Computed properties of Cu2MgHfO4 (P-3m1)

Cu2MgHfO4 was derived from Cu2CdSnO4 (P-3m1; itself made from CuGaO2 by substitution) by replacing Sn by Hf, then replacing Cd by Mg.

PBE: plane-wave DFT (VASP), gave the structure
HSE06: hybrid DFT (our DFT code), at the PBE geometry
MACE-MPA-0: machine-learned potential, relaxed for itself

Computing times, on virtual CPUs of a shared Intel Xeon (Granite Rapids) server
Method | k-points | One run
PBE (VASP) | 12×12×3 | not given
HSE06 (our DFT code) | 7×7×2 | 98 s on 2 CPUs
MACE-MPA-0 | n/a | under 1 s on 1 CPU
One run is the wall time to compute the 8-atom cell from scratch, at fixed geometry with those k-points, plus any analysis of its bands, orbitals and charges, which differs between methods.

A machine-learned potential finds that this structure, once disturbed, distorts and gains at least 39 meV per atom. The HSE06 k-mesh misses a band edge, which was reached by a step of 0.14 eV along the PBE bands.

Property | Method and value
Band gap (eV) | PBE gives 0.04, HSE06 gives 0.46
Formation energy (eV/atom) | PBE gives −1.805, MACE-MPA-0 gives −1.938
Volume per atom (Å³) | PBE gives 13.21, MACE-MPA-0 gives 13.19

RevPBE in our DFT code has no result, as its electronic state failed the program's own checks.

At 0 K, MACE-MPA-0 finds it unstable against strain.

The crystal is trigonal (P-3m1). Its primitive cell in extended XYZ format, in Å:
8
Lattice="3.3016 0 0 -1.6508 2.8593 0 0 0 11.1957" pbc="T T T"
O 0 1.906 4.684
O 1.651 0.953 10.185
O 0 1.906 1.01
O 1.651 0.953 6.512
Cu 1.651 0.953 8.431
Cu 0 1.906 2.765
Mg 0 0 0
Hf 0 0 5.598

Hf has 6 O at 2.11 Å; Mg has 6 O at 2.16 Å.